V2Cu5Pd (C222)

This crystal was built from VPd3 (I4/mmm) by replacing 83.3% of the Pd by Cu in an ordered pattern.

The DFT code relaxed the cell in r2SCAN, with the DFT code's soft PAW datasets, plane waves to 500 eV, Gaussian smearing of 0.1 eV. A copy was also relaxed with PBEsol and the machine-learned potential MACE-MPA-0.

Computing times, on virtual CPUs of a shared AMD EPYC server
Method | k-points | One run
r2SCAN | 9×9×7 | 2.9 min on 2 CPUs
PBEsol | 9×9×7 | 2.6 min on 1 CPU
MACE-MPA-0 | n/a | under 1 s on 1 CPU
PBEsol+DMFT (w2dynamics) | 8×8×6 | not given
One run is the wall time to compute the 8-atom cell from scratch, at fixed geometry with those k-points, plus any analysis of its bands, orbitals and charges, which differs between methods. DMFT's k-points and times are for primitive cells, which can have fewer atoms, and one run covers its bands and all the iterations of its loop.

r2SCAN tends to overstate a metal's moments. Bulk V2Cu5Pd was computed with parallel spins. At its relaxed geometry under PBEsol, the lower of two antiparallel starts ends about 35 meV per magnetic atom lower, so the moment, gap and stability given are not the ground state's. That test may not hold for r2SCAN, which finds much larger moments.

data_V2Cu5Pd
_symmetry_space_group_name_H-M 'C222'
_symmetry_Int_Tables_number 21
_cell_length_a 5.197
_cell_length_b 7.544
_cell_length_c 5.207
_cell_angle_alpha 90
_cell_angle_beta 90
_cell_angle_gamma 90
loop_
_atom_site_label
_atom_site_fract_x
_atom_site_fract_y
_atom_site_fract_z
V1 0.25 0.75 0.2429
Cu1 0.25 0.25 0.2665
Cu2 0 0.5 0.5
Cu3 0 0 0
Cu4 0 0 0.5
Pd1 0 0.5 0

Property | Method and value
Formation energy (eV/atom) | r2SCAN gives 0.049, PBEsol gives 0.097, MACE-MPA-0 gives 0.088
Spin moment per atom (μB) | r2SCAN gives 0.55, PBEsol gives 0.36
Volume per atom (Å³) | r2SCAN gives 12.76, PBEsol gives 12.35, MACE-MPA-0 gives 13.07
Bulk modulus (GPa) | PBEsol gives 172, MACE-MPA-0 gives 137

It has no band gap in r2SCAN. Dynamical mean-field theory (PBEsol+DMFT in w2dynamics; U = 5.1 eV and J = 0.7 eV on Pd d; U = 4.9 eV and J = 0.64 eV on V d) describes the paramagnet at 600 K. Such results depend on U and J. The paramagnet is a bad metal, in which d electrons of V scatter too strongly to form quasiparticles, so it has no mass enhancement. It has unscreened d moments of up to 2.4 μB.

At 0 K, r2SCAN finds no imaginary vibration at the zone centre. In r2SCAN it is unstable against its elements.